Hexagonal CrV2WN4 from first principles

The starting structure is that of WN (P-6m2), with 1/2 of the W replaced by V and 1/4 of the W replaced by Cr in one ordered arrangement.

We optimised the atoms and lattice with plane-wave r2SCAN in VASP, keeping the symmetry. For comparison we relaxed it with PBEsol (Quantum ESPRESSO), the machine-learned potential PET-OMat-S and SOGGA (VASP).

Computing times, on virtual CPUs of a shared Intel Xeon server
Method | k-points | One run
r2SCAN (VASP) | 16×16×4 | not given
r2SCAN (GPAW) | 16×16×4 | 3 min on 8 CPUs
PBEsol (Quantum ESPRESSO) | 16×16×4 | not given
SOGGA (VASP) | 16×16×4 | not given
MS2 (VASP) | 16×16×4 | not given
PET-OMat-S | n/a | under 1 s on 1 CPU
PBEsol+DMFT (w2dynamics) | 24×24×6 | not given
One run is the wall time to compute the 8-atom cell from scratch, at fixed geometry with those k-points, plus any analysis of its bands, orbitals and charges, which differs between methods. DMFT's k-points and times are for primitive cells, which can have fewer atoms, and one run covers its bands and all the iterations of its loop.

The properties listed below are for a state with no moment on Cr. SOGGA is a GGA for solids, which keeps the gradient expansion to second order. The density of states is a broadened average over interpolated bands, and can be 20% or more from the value at the Fermi level itself.

data_CrV2WN4
_symmetry_space_group_name_H-M 'P-6m2'
_symmetry_Int_Tables_number 187
_cell_length_a 2.775
_cell_length_b 2.775
_cell_length_c 10.673
_cell_angle_alpha 90
_cell_angle_beta 90
_cell_angle_gamma 120
loop_
_atom_site_label
_atom_site_fract_x
_atom_site_fract_y
_atom_site_fract_z
N1 0.6667 0.3333 0.3684
N2 0.6667 0.3333 0.1208
V1 0 0 0.2405
Cr1 0 0 0
W1 0 0 0.5

Property | r2SCAN | PBEsol | PET-OMat-S | SOGGA
Formation energy (eV/atom) | −0.873 | −0.982 | −0.844 | −0.994
Volume per atom (Å³) | 8.90 | 8.70 | 8.97 | 8.66
Bulk modulus (GPa) | n/a | n/a | 340 | n/a
Density of states at E_F (states/eV per atom) | 0.55 | 0.53 | n/a | 0.53

It has no band gap in r2SCAN, and the states at the Fermi level are mainly Cr d and V d. Dynamical mean-field theory (PBEsol+DMFT in w2dynamics; U = 5.7 eV and J = 0.7 eV on Cr d; U = 5.8 eV and J = 0.64 eV on V d; a static U of 6 eV on N p) describes the paramagnet at 600 K. Such results depend on U and J, and some true Mott insulators stay metals. The paramagnet is a Fermi liquid. It has a mass enhancement of 1.3 and no large unscreened d moment.

At 0 K, PET-OMat-S finds no imaginary vibration in a supercell of 32 atoms.